Relaxed structures: AlBN2

Hydrostatic pressure was applied to AlBN2. The atoms and the lattice relaxed at each pressure.

AlBN2 (Pmm2), unstable to distortion according to a learned potential, relaxed in r2SCAN+rVV10:
{"group": "Pmm2", "cell": {"a": 2.752, "b": 6.291, "c": 4.988}, "sites": [["Al", "1a", 0, 0, 0.0413], ["Al", "1d", 0.5, 0.5, 0.7995], ["B", "1b", 0, 0.5, 0.3076], ["B", "1c", 0.5, 0, 0.5389], ["N", "1a", 0, 0, 0.3999], ["N", "1b", 0, 0.5, 0.5906], ["N", "1c", 0.5, 0, 0.8268], ["N", "1d", 0.5, 0.5, 0.162]]}

AlBN2 (Pmm2), unstable to distortion according to a learned potential, relaxed in rVV10:
{"group": "Pmm2", "cell": {"a": 2.776, "b": 6.52, "c": 5.016}, "sites": [["Al", "1a", 0, 0, 0.0442], ["Al", "1d", 0.5, 0.5, 0.796], ["B", "1b", 0, 0.5, 0.3038], ["B", "1c", 0.5, 0, 0.5428], ["N", "1a", 0, 0, 0.4037], ["N", "1b", 0, 0.5, 0.5869], ["N", "1c", 0.5, 0, 0.8302], ["N", "1d", 0.5, 0.5, 0.1589]]}

AlBN2 (Pmm2), at 1.5 GPa, relaxed in r2SCAN+rVV10:
{"group": "Pmm2", "cell": {"a": 2.745, "b": 6.073, "c": 4.986}, "sites": [["Al", "1a", 0, 0, 0.0396], ["Al", "1d", 0.5, 0.5, 0.8016], ["B", "1b", 0, 0.5, 0.3103], ["B", "1c", 0.5, 0, 0.5362], ["N", "1a", 0, 0, 0.3977], ["N", "1b", 0, 0.5, 0.5928], ["N", "1c", 0.5, 0, 0.8243], ["N", "1d", 0.5, 0.5, 0.1641]]}

AlBN2 (Pmm2), at 1.5 GPa, relaxed in rVV10:
{"group": "Pmm2", "cell": {"a": 2.769, "b": 6.271, "c": 5.013}, "sites": [["Al", "1a", 0, 0, 0.0415], ["Al", "1d", 0.5, 0.5, 0.7992], ["B", "1b", 0, 0.5, 0.3075], ["B", "1c", 0.5, 0, 0.5391], ["N", "1a", 0, 0, 0.4005], ["N", "1b", 0, 0.5, 0.5901], ["N", "1c", 0.5, 0, 0.8267], ["N", "1d", 0.5, 0.5, 0.1621]]}

AlBN2 (Pmm2), at 3 GPa, relaxed in r2SCAN+rVV10:
{"group": "Pmm2", "cell": {"a": 2.739, "b": 5.912, "c": 4.983}, "sites": [["Al", "1a", 0, 0, 0.0387], ["Al", "1d", 0.5, 0.5, 0.803], ["B", "1b", 0, 0.5, 0.3121], ["B", "1c", 0.5, 0, 0.5344], ["N", "1a", 0, 0, 0.3963], ["N", "1b", 0, 0.5, 0.5941], ["N", "1c", 0.5, 0, 0.8226], ["N", "1d", 0.5, 0.5, 0.1655]]}

AlBN2 (Pmm2), at 3 GPa, relaxed in rVV10:
{"group": "Pmm2", "cell": {"a": 2.763, "b": 6.088, "c": 5.01}, "sites": [["Al", "1a", 0, 0, 0.04], ["Al", "1d", 0.5, 0.5, 0.8011], ["B", "1b", 0, 0.5, 0.3098], ["B", "1c", 0.5, 0, 0.5367], ["N", "1a", 0, 0, 0.3985], ["N", "1b", 0, 0.5, 0.5921], ["N", "1c", 0.5, 0, 0.8245], ["N", "1d", 0.5, 0.5, 0.164]]}

AlBN2 (Pmm2), at 4.5 GPa, relaxed in r2SCAN+rVV10:
{"group": "Pmm2", "cell": {"a": 2.734, "b": 5.783, "c": 4.981}, "sites": [["Al", "1a", 0, 0, 0.0381], ["Al", "1d", 0.5, 0.5, 0.8039], ["B", "1b", 0, 0.5, 0.3134], ["B", "1c", 0.5, 0, 0.5331], ["N", "1a", 0, 0, 0.3953], ["N", "1b", 0, 0.5, 0.5951], ["N", "1c", 0.5, 0, 0.8214], ["N", "1d", 0.5, 0.5, 0.1664]]}

AlBN2 (Pmm2), at 4.5 GPa, relaxed in rVV10:
{"group": "Pmm2", "cell": {"a": 2.757, "b": 5.946, "c": 5.006}, "sites": [["Al", "1a", 0, 0, 0.0392], ["Al", "1d", 0.5, 0.5, 0.8023], ["B", "1b", 0, 0.5, 0.3114], ["B", "1c", 0.5, 0, 0.5351], ["N", "1a", 0, 0, 0.3973], ["N", "1b", 0, 0.5, 0.5933], ["N", "1c", 0.5, 0, 0.823], ["N", "1d", 0.5, 0.5, 0.1651]]}

AlBN2 (Pmm2), at 6 GPa, relaxed in r2SCAN+rVV10:
{"group": "Pmm2", "cell": {"a": 2.73, "b": 5.674, "c": 4.978}, "sites": [["Al", "1a", 0, 0, 0.0373], ["Al", "1d", 0.5, 0.5, 0.8049], ["B", "1b", 0, 0.5, 0.3147], ["B", "1c", 0.5, 0, 0.5318], ["N", "1a", 0, 0, 0.3942], ["N", "1b", 0, 0.5, 0.5962], ["N", "1c", 0.5, 0, 0.8202], ["N", "1d", 0.5, 0.5, 0.1672]]}

AlBN2 (Pmm2), at 6 GPa, relaxed in rVV10:
{"group": "Pmm2", "cell": {"a": 2.751, "b": 5.829, "c": 5.003}, "sites": [["Al", "1a", 0, 0, 0.0387], ["Al", "1d", 0.5, 0.5, 0.8031], ["B", "1b", 0, 0.5, 0.3125], ["B", "1c", 0.5, 0, 0.534], ["N", "1a", 0, 0, 0.3964], ["N", "1b", 0, 0.5, 0.5941], ["N", "1c", 0.5, 0, 0.822], ["N", "1d", 0.5, 0.5, 0.1659]]}
